Computed properties of ZrHf2SiC4 (R3m)

This crystal was modelled from ZrNb2SiC4 (R3m; itself made from HfNb2VC4 by substitution) by replacing Nb by Hf.

How was it computed?
The geometry is from r2SCAN (VASP, 520 eV cutoff) under symmetry constraints. Values from PBEsol (VASP) and the machine-learned potential PET-OMat-S follow a separate relaxation.

Computing times, on virtual CPUs of a shared Intel Xeon server
Method | k-points | One run
r2SCAN (VASP) | 14×14×14 | 3.3 min on 6 CPUs
PBEsol (VASP) | 14×14×14 | 2.1 min on 4 CPUs
HSE06 (VASP) | 12×12×12 | 4 h on 16 CPUs
PET-OMat-S | n/a | under 1 s on 1 CPU
One run is the wall time to compute the 8-atom cell from scratch, at fixed geometry with those k-points, plus any analysis of its bands, orbitals and charges, which differs between methods. HSE06 (VASP) takes its exact exchange from every second k-point along each axis.

A machine-learned potential finds that this structure, once disturbed, distorts and gains at least 58 meV per atom. The formation energy's elemental references include diamond-cubic C. The density of states is a broadened average over interpolated bands, and can be 20% or more from the value at the Fermi level itself.

Where are the atoms?
The crystal is trigonal (R3m). Its primitive cell in extended XYZ format, in Å:
8
Lattice="1.6095 2.7878 0 -1.6095 2.7878 0 0 -1.8585 10.3361" pbc="T T T"
C 0 0 3.955
C 0 1.859 1.252
C 0 1.859 8.813
C 0 3.717 6.648
Si 0 0 7.744
Zr 0 3.717 10.203
Hf 0 1.859 5.3
Hf 0 3.717 2.599

What does the calculation predict?
Method | Formation energy (eV/atom) | Volume per atom (Å³) | Density of states at E_F (states/eV per atom)
r2SCAN | −0.581 | 11.59 | 0.13
PBEsol | −0.500 | 11.39 | 0.17
PET-OMat-S | −0.449 | 11.66 | n/a

It has no band gap in r2SCAN, and the states at the Fermi level are mainly C p and Hf d. It has none in HSE06 either.

What is known of its stability?
At 0 K, PET-OMat-S finds it unstable against strain.